Computed properties of Nb2W5Mo5 (C2/m)

The starting structure is a calculated one from the Alexandria database (agm005652602).

Method
Structure relaxed by r2SCAN in our DFT code. Relaxed separately: PBEsol (our DFT code), the machine-learned potential SevenNet-0 and the hybrid HSE06 (our DFT code).

Computing times, on virtual CPUs of a shared AMD EPYC server
Method | k-points | One run
r2SCAN (our DFT code) | 8×8×4 | 82 s on 2 CPUs
r2SCAN (VASP) | 8×8×4 | not given
PBEsol (our DFT code) | 8×8×4 | 79 s on 1 CPU
rMS-RPBEl (VASP) | 8×8×4 | not given
MS2 (VASP) | 8×8×4 | not given
HSE06 (our DFT code) | 8×8×4 | 56 s on 12 CPUs
HISS (our DFT code) | 8×8×4 | 65 s on 12 CPUs
SevenNet-0 | n/a | under 1 s on 1 CPU
PBEsol+DMFT (w2dynamics) | 8×8×8 | not given
One run is the wall time to compute the 12-atom cell from scratch, at fixed geometry with those k-points, plus any analysis of its bands, orbitals and charges, which differs between methods. DMFT's k-points and times are for primitive cells, which can have fewer atoms, and one run covers its bands and all the iterations of its loop.

HSE06 tends to make a metal's bands too wide and its moments too large, so a GGA is often nearer to measurement. The density of states is a broadened average over interpolated bands, and can be 20% or more from the value at the Fermi level itself.

Structure
Monoclinic, C2/m (No. 12), with a = 9.565 Å, b = 4.496 Å, c = 9.521 Å, β = 109.5°
Nb 4i (0.583, 0, 0.249)
Mo 2d (0, 1/2, 1/2), 4i (0.251, 0, 1/4), 4i (0.332, 0, 0.001)
W 2a (0, 0, 0), 4i (0.086, 0, 0.750), 4i (0.165, 0, 0.498)

Properties
Property | r2SCAN | PBEsol | SevenNet-0 | HSE06
Formation energy (eV/atom) | −0.065 | −0.065 | −0.128 | −0.073
Bulk modulus (GPa) | n/a | 282 | 271 | n/a
Density of states within 0.4 eV of E_F (states/eV per atom) | 0.43 | 0.47 | n/a | 0.34
Shear modulus (GPa) | n/a | 129 | 36 | n/a

Stability
At 0 K, PBEsol finds no imaginary vibration at the zone centre.